Relaxed structures: Sc3CoAl3Sn2

In Sc3CoAl3Sn2, one Al atom in 9 was replaced by Ga, Cd or In. All runs used one cell of 27 atoms, in which the atoms and the lattice relaxed.

Sc3CoAl3Sn2 (P31m), relaxed in r2SCAN:
{"group": "P31m", "cell": {"a": 6.962, "c": 4.065}, "sites": [["Al", "3c", 0, 0.7791, 0.5002], ["Co", "1a", 0, 0, 0.9999], ["Sc", "3c", 0, 0.3779, 0], ["Sn", "2b", "1/3", "2/3", 0.4998]]}

Sc3CoAl3Sn2 (P31m), relaxed in PBEsol:
{"group": "P31m", "cell": {"a": 6.923, "c": 4.023}, "sites": [["Al", "3c", 0, 0.2222, 0.4998], ["Co", "1a", 0, 0, 0], ["Sc", "3c", 0, 0.62, 0], ["Sn", "2b", "1/3", "2/3", 0.5002]]}

Sc3CoAl3Sn2 (P31m), relaxed in HSE06:
{"group": "P31m", "cell": {"a": 6.951, "c": 4.062}, "sites": [["Al", "3c", 0, 0.2219, 0.4998], ["Co", "1a", 0, 0, 0.0001], ["Sc", "3c", 0, 0.6235, 0], ["Sn", "2b", "1/3", "2/3", 0.5003]]}

Ga substituting for Al in Sc3CoAl3Sn2 (P31m), 1 in 9, relaxed in r2SCAN:
27
Lattice="6.955 -0.0111 4.0638 -3.4871 6.0399 4.0638 -3.4679 -6.0287 4.0638" pbc="T T T"
Al -0.761 -1.339 2.032
Al 1.54 -0.011 2.032
Ga -0.768 1.33 2.029
Sc -2.167 -3.753 4.072
Sc 1.316 -2.28 4.063
Sc -2.619 0.016 4.053
Co 0.006 -0.011 4.072
Sc 4.334 0 4.072
Sc 1.296 2.276 4.053
Sc -2.173 3.764 4.062
Sn 0.006 -4.023 6.099
Sn -3.478 -1.993 6.092
Sn 3.48 -2.017 6.099
Al -0.768 -1.333 6.094
Al 1.538 -0.001 6.094
Al -0.768 1.329 6.106
Sn -3.477 2.013 6.099
Sn 3.465 2.015 6.092
Sn -0.005 4.017 6.099
Sc 1.312 -2.273 8.13
Sc -2.633 0 8.131
Co 0 0 8.128
Sc 1.316 2.28 8.131
Al -0.768 1.331 10.149
Al -0.768 -1.33 10.159
Al 1.535 0 10.159
Co 0.005 -0.008 12.183

Ga substituting for Al in Sc3CoAl3Sn2 (P31m), 1 in 9, relaxed in PBEsol:
27
Lattice="6.9155 -0.0084 4.0222 -3.4651 6.0018 4.0223 -3.4504 -5.9932 4.0222" pbc="T T T"
Al -0.761 -1.337 2.011
Al 1.539 -0.009 2.011
Ga -0.769 1.332 2.009
Sc -2.151 -3.719 4.03
Sc 1.315 -2.277 4.023
Sc -2.618 0.015 4.012
Co 0.005 -0.008 4.03
Sc 4.296 0.003 4.03
Sc 1.296 2.275 4.012
Sc -2.15 3.724 4.021
Sn 0.004 -3.998 6.035
Sn -3.459 -1.984 6.029
Sn 3.461 -2.002 6.035
Al -0.768 -1.332 6.032
Al 1.538 -0.001 6.032
Al -0.768 1.33 6.045
Sn -3.457 1.999 6.038
Sn 3.448 2.003 6.029
Sn -0.003 3.994 6.038
Sc 1.313 -2.275 8.045
Sc -2.632 -0.002 8.048
Co 0.001 -0.001 8.045
Sc 1.317 2.278 8.048
Al -0.769 1.331 10.045
Al -0.767 -1.33 10.055
Al 1.535 0 10.055
Co 0.004 -0.007 12.059

Ga substituting for Al in Sc3CoAl3Sn2 (P31m), 1 in 9, relaxed in HSE06:
27
Lattice="6.9437 -0.0111 4.0603 -3.4815 6.0301 4.0603 -3.4623 -6.019 4.0603" pbc="T T T"
Al -0.762 -1.343 2.029
Al 1.544 -0.011 2.029
Ga -0.775 1.343 2.027
Sc -2.607 0.014 4.05
Sc 1.292 2.265 4.05
Sc -2.166 -3.753 4.068
Sc 1.31 -2.269 4.06
Co 0.007 -0.012 4.07
Sc 4.333 -0.001 4.068
Sc -2.174 3.765 4.058
Sn 0.007 -4.017 6.093
Sn -3.471 -1.989 6.087
Sn 3.475 -2.014 6.093
Al -0.769 -1.337 6.088
Al 1.542 -0.002 6.088
Al -0.77 1.333 6.1
Sn -3.471 2.008 6.094
Sn 3.458 2.012 6.087
Sn -0.004 4.01 6.094
Sc 1.306 -2.263 8.123
Sc -2.618 -0.001 8.124
Co 0 0 8.122
Sc 1.31 2.267 8.124
Al -0.771 1.335 10.141
Al -0.77 -1.333 10.152
Al 1.539 0 10.152
Co 0.005 -0.008 12.171

Cd substituting for Al in Sc3CoAl3Sn2 (P31m), 1 in 9, relaxed in r2SCAN:
27
Lattice="6.9857 -0.0105 4.0785 -3.5024 6.0663 4.0793 -3.4838 -6.055 4.0785" pbc="T T T"
Al -0.757 -1.325 2.034
Al 1.526 -0.007 2.034
Cd -0.839 1.453 2.027
Sc -2.142 -3.763 4.064
Sc 1.327 -2.298 4.08
Co 0.044 -0.077 4.135
Sc -2.625 0.01 4.081
Sc 4.33 -0.027 4.064
Sc 1.304 2.278 4.081
Sc -2.18 3.775 4.056
Sn 0.005 -4.043 6.132
Sn 3.499 -2.026 6.132
Sn -3.457 -1.941 6.116
Al -0.757 -1.341 6.133
Al 1.54 -0.015 6.133
Al -0.765 1.325 6.106
Sn -3.486 2.027 6.107
Sn 3.409 2.023 6.116
Sn -0.012 4.033 6.107
Sc 1.32 -2.286 8.179
Sc -2.628 0.022 8.169
Co -0.003 0.005 8.16
Sc 1.295 2.287 8.169
Al -0.774 -1.338 10.188
Al 1.545 0.001 10.188
Al -0.766 1.326 10.221
Co 0.038 -0.066 12.177

Cd substituting for Al in Sc3CoAl3Sn2 (P31m), 1 in 9, relaxed in PBEsol:
27
Lattice="6.9413 -0.0113 4.0373 -3.4809 6.0291 4.0381 -3.4609 -6.017 4.0373" pbc="T T T"
Al -0.758 -1.324 2.013
Al 1.525 -0.006 2.013
Cd -0.835 1.446 2.006
Sc -2.118 -3.724 4.027
Sc 1.327 -2.299 4.039
Sc -2.623 0.011 4.036
Sc 4.284 -0.027 4.027
Sc 1.302 2.278 4.036
Sc -2.159 3.74 4.013
Co 0.045 -0.078 4.089
Al -0.765 1.324 6.043
Sn -3.464 2.015 6.044
Sn -0.014 4.007 6.044
Sn 0.007 -4.018 6.073
Sn 3.476 -2.015 6.073
Sn -3.436 -1.933 6.054
Al -0.756 -1.342 6.072
Al 1.541 -0.016 6.072
Sn 3.392 2.009 6.054
Sc 1.318 -2.283 8.099
Sc -2.628 0.024 8.087
Co -0.005 0.008 8.078
Sc 1.294 2.288 8.087
Al -0.774 -1.336 10.084
Al 1.544 0.002 10.084
Al -0.766 1.326 10.12
Co 0.038 -0.066 12.056

Cd substituting for Al in Sc3CoAl3Sn2 (P31m), 1 in 9, relaxed in HSE06:
27
Lattice="6.979 -0.0116 4.0739 -3.5 6.0621 4.0747 -3.4795 -6.0498 4.0739" pbc="T T T"
Al -0.758 -1.329 2.031
Al 1.53 -0.008 2.031
Cd -0.843 1.46 2.025
Sc -2.142 -3.768 4.059
Sc 1.32 -2.286 4.073
Co 0.043 -0.075 4.133
Sc -2.612 0.008 4.077
Sc 4.334 -0.029 4.059
Sc 1.299 2.266 4.077
Sc -2.184 3.783 4.052
Sn 0.007 -4.041 6.125
Sn 3.496 -2.027 6.125
Sn -3.452 -1.938 6.109
Al -0.758 -1.345 6.123
Al 1.544 -0.016 6.123
Al -0.767 1.329 6.099
Sn -3.483 2.025 6.099
Sn 3.404 2.021 6.109
Sn -0.012 4.029 6.099
Sc 1.312 -2.273 8.171
Sc -2.613 0.022 8.16
Co -0.002 0.004 8.151
Sc 1.287 2.274 8.16
Al -0.776 -1.342 10.18
Al 1.55 0.001 10.18
Al -0.767 1.329 10.212
Co 0.037 -0.065 12.159

In substituting for Al in Sc3CoAl3Sn2 (P31m), 1 in 9, relaxed in r2SCAN:
27
Lattice="6.9975 -0.0105 4.0725 -3.5084 6.0768 4.0735 -3.4896 -6.0653 4.0725" pbc="T T T"
Al -0.752 -1.377 2.029
Al 1.568 -0.038 2.029
In -0.826 1.43 2.018
Sc -2.133 -3.759 4.056
Sc 1.334 -2.31 4.074
Co 0.034 -0.059 4.107
Sc -2.638 0.004 4.067
Sc 4.321 -0.032 4.056
Sc 1.315 2.287 4.067
Sc -2.189 3.791 4.052
Sn 0.009 -4.045 6.125
Sn 3.499 -2.03 6.125
Sn -3.465 -1.922 6.111
Al -0.757 -1.342 6.117
Al 1.541 -0.015 6.117
Al -0.765 1.325 6.105
Sn -3.484 2.015 6.098
Sn 3.397 2.04 6.111
Sn -0.003 4.025 6.098
Co -0.003 0.006 8.148
Sc 1.311 -2.27 8.166
Sc -2.627 0.022 8.169
Sc 1.294 2.287 8.169
Al -0.778 -1.324 10.179
Al 1.536 0.012 10.179
Al -0.773 1.339 10.202
Co 0.026 -0.045 12.18

In substituting for Al in Sc3CoAl3Sn2 (P31m), 1 in 9, relaxed in PBEsol:
27
Lattice="6.956 -0.0102 4.0294 -3.4875 6.0406 4.0305 -3.4692 -6.0292 4.0294" pbc="T T T"
Al -0.752 -1.375 2.007
Al 1.567 -0.036 2.007
In -0.824 1.428 1.997
Sc -2.113 -3.722 4.019
Sc 1.335 -2.311 4.031
Sc -2.636 0.007 4.018
Sc 4.28 -0.031 4.019
Sc 1.312 2.286 4.018
Sc -2.167 3.754 4.007
Co 0.035 -0.06 4.059
Sn -3.445 -1.91 6.045
Al -0.764 1.324 6.037
Sn -3.464 2.002 6.032
Sn 3.376 2.028 6.045
Sn -0.002 4.001 6.032
Sn 0.01 -4.022 6.062
Sn 3.478 -2.02 6.062
Al -0.756 -1.343 6.053
Al 1.541 -0.017 6.053
Sc 1.31 -2.268 8.082
Sc -2.626 0.024 8.083
Co -0.004 0.008 8.062
Sc 1.292 2.286 8.083
Al -0.779 -1.323 10.072
Al 1.535 0.013 10.072
Al -0.773 1.339 10.097
Co 0.026 -0.046 12.055

In substituting for Al in Sc3CoAl3Sn2 (P31m), 1 in 9, relaxed in HSE06:
27
Lattice="6.9849 -0.0109 4.0691 -3.5025 6.0664 4.07 -3.483 -6.0545 4.0691" pbc="T T T"
Al -0.754 -1.38 2.026
Al 1.572 -0.037 2.026
In -0.828 1.434 2.018
Sc -2.19 3.794 4.049
Sc -2.132 -3.758 4.054
Sc 1.327 -2.298 4.069
Co 0.032 -0.056 4.105
Sc -2.627 0.001 4.063
Sc 4.321 -0.033 4.054
Sc 1.312 2.276 4.063
Sn 0.01 -4.039 6.12
Sn 3.493 -2.029 6.12
Sn -3.459 -1.92 6.106
Al -0.759 -1.345 6.11
Al 1.544 -0.016 6.11
Al -0.767 1.328 6.098
Sn -3.478 2.01 6.092
Sn 3.392 2.036 6.106
Sn -0.002 4.018 6.092
Co -0.003 0.005 8.142
Sc 1.304 -2.258 8.16
Sc -2.612 0.022 8.161
Sc 1.288 2.273 8.161
Al -0.78 -1.327 10.173
Al 1.54 0.012 10.173
Al -0.775 1.342 10.194
Co 0.024 -0.041 12.168
